Relaxed structures: CdZnW2O8

Biaxial strain was applied to CdZnW2O8 in the (100) plane. Positive strain is tensile. Indices refer to the conventional cell of the ordered crystal (P2). The atoms and the rest of the lattice relaxed, so that the only stress is the imposed one.

CdZnW2O8 (P2), -1.5% biaxial strain in the (100) plane, relaxed in PBEsol (VASP):
{"group": "P2", "cell": {"a": 4.916, "b": 5.755, "c": 4.93, "beta": 90.96}, "sites": [["Cd", "1d", 0.5, 0.6835, 0.5], ["O", "2e", 0.1973, 0.9059, 0.6883], ["O", "2e", 0.217, 0.1067, 0.1895], ["O", "2e", 0.2491, 0.6195, 0.1296], ["O", "2e", 0.2516, 0.3695, 0.6605], ["W", "1a", 0, 0.8214, 0], ["W", "1b", 0, 0.1842, 0.5], ["Zn", "1c", 0.5, 0.3077, 0]]}

CdZnW2O8 (P2), +1.5% biaxial strain in the (100) plane, relaxed in PBEsol (VASP):
{"group": "P2", "cell": {"a": 4.763, "b": 5.93, "c": 5.08, "beta": 91.1}, "sites": [["Cd", "1d", 0.5, 0.674, 0.5], ["O", "2e", 0.2009, 0.9052, 0.6907], ["O", "2e", 0.2199, 0.1085, 0.1918], ["O", "2e", 0.252, 0.6297, 0.1276], ["O", "2e", 0.2526, 0.3619, 0.6586], ["W", "1a", 0, 0.8295, 0], ["W", "1b", 0, 0.1758, 0.5], ["Zn", "1c", 0.5, 0.3102, 0]]}

CdZnW2O8 (P2), +3% biaxial strain in the (100) plane, relaxed in PBEsol (VASP):
{"group": "P2", "cell": {"a": 4.694, "b": 6.018, "c": 5.155, "beta": 91.24}, "sites": [["Cd", "1d", 0.5, 0.6703, 0.5], ["O", "2e", 0.2023, 0.905, 0.6921], ["O", "2e", 0.2209, 0.1096, 0.193], ["O", "2e", 0.2533, 0.6351, 0.1277], ["O", "2e", 0.2534, 0.3582, 0.6577], ["W", "1a", 0, 0.833, 0], ["W", "1b", 0, 0.1721, 0.5], ["Zn", "1c", 0.5, 0.3087, 0]]}

CdZnW2O8 (P2), +3% biaxial strain in the (100) plane, other dimensions held, relaxed in PBEsol (VASP):
{"group": "P2", "cell": {"a": 4.838, "b": 6.018, "c": 5.155, "beta": 91.05}, "sites": [["Cd", "1d", 0.5, 0.6732, 0.5], ["O", "2e", 0.1972, 0.9056, 0.6918], ["O", "2e", 0.216, 0.1114, 0.1925], ["O", "2e", 0.2498, 0.6387, 0.1295], ["O", "2e", 0.2514, 0.3571, 0.6556], ["W", "1a", 0, 0.8318, 0], ["W", "1b", 0, 0.1741, 0.5], ["Zn", "1c", 0.5, 0.2952, 0]]}
